Relaxed structures: SrCuMnSe3

Films of SrCuMnSe3 with (010) faces were cut to different thicknesses. Each has the bulk's composition, and bare surfaces. Indices refer to the conventional cell of the ordered crystal (P21/m). The in-plane lattice was held at the bulk's, and all atoms relaxed.

The (010) surface of SrCuMnSe3 (P21/m), 3.9 Å film, spin-polarized, relaxed in PBEsol:
12
Lattice="8.7303 0.0015 0 -2.2839 7.4391 0 0 0 14.9562" pbc="T T F"
Se 7.653 3.185 5.909
Se -1.026 7.068 5.995
Cu 1.081 7.394 6.844
Mn -0.139 5.081 7.019
Sr 5.328 5.356 7.128
Se 4.203 2.082 7.497
Se 2.243 5.359 7.459
Sr 1.118 2.085 7.828
Mn 6.585 2.359 7.937
Cu 5.365 0.047 8.112
Se 7.472 0.372 8.962
Se -1.207 4.255 9.047

The (010) surface of SrCuMnSe3 (P21/m), 3.9 Å film, spin-polarized, relaxed in r2SCAN:
12
Lattice="8.7867 0.0236 0 -2.2799 7.7888 0 0 0 14.9562" pbc="T T F"
Se 7.737 3.39 5.917
Se -0.983 7.379 5.968
Cu 1.134 7.712 6.829
Mn -0.069 5.326 7.011
Sr 5.427 5.755 7.169
Se 4.151 2.097 7.493
Se 2.356 5.715 7.463
Sr 1.08 2.058 7.787
Mn 6.575 2.486 7.945
Cu 5.373 0.101 8.128
Se 7.489 0.433 8.988
Se -1.23 4.423 9.039

The (010) surface of SrCuMnSe3 (P21/m), 5.9 Å film, spin-polarized, relaxed in PBEsol:
18
Lattice="8.7303 0.0015 0 -2.2839 7.4391 0 0 0 16.9124" pbc="T T F"
Se 4.84 0.993 6.084
Sr 4.7 6.183 6.422
Se -0.119 3.638 6.53
Se -1.006 6.858 6.645
Mn 6.65 2.397 6.943
Cu 1.245 6.691 7.177
Cu 5.158 0.707 8.456
Se 7.708 0.789 8.456
Sr 1.724 2.019 8.456
Se 5.706 4.153 8.456
Mn -0.654 5.193 8.456
Se 2.631 5.209 8.456
Cu 1.245 6.691 9.735
Mn 6.65 2.397 9.97
Se -1.006 6.858 10.268
Se -0.119 3.638 10.382
Sr 4.7 6.183 10.491
Se 4.84 0.993 10.828

The (010) surface of SrCuMnSe3 (P21/m), 5.9 Å film, spin-polarized, relaxed in r2SCAN:
18
Lattice="8.7867 0.0236 0 -2.2799 7.7888 0 0 0 16.9124" pbc="T T F"
Se 4.912 1.063 6.054
Sr 4.739 6.486 6.446
Se -0.054 3.774 6.492
Se -0.979 7.052 6.625
Mn 6.719 2.548 6.901
Cu 1.269 7.18 7.151
Cu 5.211 0.753 8.456
Se 7.735 0.825 8.456
Sr 1.702 2.109 8.456
Se 5.638 4.297 8.456
Mn -0.632 5.338 8.456
Se 2.562 5.617 8.456
Cu 1.269 7.18 9.762
Mn 6.719 2.548 10.012
Se -0.979 7.052 10.288
Se -0.054 3.774 10.421
Sr 4.739 6.486 10.466
Se 4.912 1.063 10.859

The (010) surface of SrCuMnSe3 (P21/m), 7.8 Å film, spin-polarized, relaxed in PBEsol:
24
Lattice="8.7303 0.0015 0 -2.2839 7.4391 0 0 0 18.8686" pbc="T T F"
Se -0.946 7.118 6.159
Se 4.692 1.553 6.361
Se -0.167 3.373 6.382
Sr 4.683 6.782 6.435
Cu 1.255 7.016 6.909
Mn 6.623 2.544 7.426
Mn -0.55 5.354 7.777
Sr 1.88 2.012 8.137
Se 5.823 4.641 8.079
Se 2.296 5.438 8.267
Cu 4.994 0.774 8.696
Se 7.404 0.842 8.959
Se -0.957 6.598 9.91
Cu 1.452 6.666 10.173
Se 4.15 2.003 10.601
Sr 4.566 5.429 10.732
Se 0.624 2.799 10.79
Mn 6.996 2.086 11.092
Mn -0.177 4.896 11.442
Cu 5.192 0.425 11.959
Sr 1.764 0.659 12.433
Se 6.613 4.068 12.486
Se 1.755 5.888 12.507
Se 7.393 0.323 12.71

The (010) surface of SrCuMnSe3 (P21/m), 7.8 Å film, spin-polarized, relaxed in r2SCAN:
24
Lattice="8.7867 0.0236 0 -2.2799 7.7888 0 0 0 18.8686" pbc="T T F"
Se -0.972 7.509 6.052
Se 4.686 1.514 6.324
Se -0.179 3.548 6.438
Sr 4.743 7.147 6.397
Cu 1.187 7.294 6.875
Mn 6.587 2.683 7.379
Mn -0.735 5.636 7.652
Se 5.698 4.829 7.955
Sr 1.809 1.989 8.159
Se 2.406 5.909 8.304
Cu 5.058 0.69 8.643
Se 7.465 0.993 8.925
Se -0.959 6.82 9.943
Cu 1.449 7.122 10.226
Se 4.101 1.903 10.564
Sr 4.698 5.823 10.709
Se 0.808 2.983 10.914
Mn 7.242 2.176 11.217
Mn -0.08 5.129 11.489
Cu 5.32 0.518 11.994
Se 6.685 4.264 12.431
Sr 1.763 0.666 12.472
Se 1.821 6.298 12.544
Se 7.479 0.303 12.816
